Relaxed structures: Cu3Au

One point defect at a time was put into Cu3Au: Au vacancy; H interstitial. The perfect cell has 32 atoms. Its lattice was held, and the atoms relaxed.

A neutral Au vacancy in Cu3Au (Pm-3m), 32-atom cell, relaxed in PBE (VASP):
{"group": "Pm-3m", "cell": {"a": 7.564}, "sites": [["Au", "1b", 0.5, 0.5, 0.5], ["Au", "3c", 0, 0.5, 0.5], ["Au", "3d", 0, 0, 0.5], ["Cu", "12i", 0, 0.2435, 0.2435], ["Cu", "12j", 0.2491, 0.2491, 0.5]]}

A neutral H interstitial in Cu3Au (Pm-3m), 32-atom cell, relaxed in r2SCAN (VASP):
{"group": "Pm-3m", "cell": {"a": 7.475}, "sites": [["Au", "8g", 0.251, 0.251, 0.251], ["Cu", "6e", 0, 0, 0.2545], ["Cu", "6f", 0.2499, 0.5, 0.5], ["Cu", "12h", 0, 0.2501, 0.5], ["H", "1a", 0, 0, 0]]}

A neutral H interstitial in Cu3Au (Pm-3m), 32-atom cell, relaxed in PBE (VASP):
{"group": "Pm-3m", "cell": {"a": 7.564}, "sites": [["Au", "8g", 0.251, 0.251, 0.251], ["Cu", "6e", 0, 0, 0.2538], ["Cu", "6f", 0.2498, 0.5, 0.5], ["Cu", "12h", 0, 0.25, 0.5], ["H", "1a", 0, 0, 0]]}
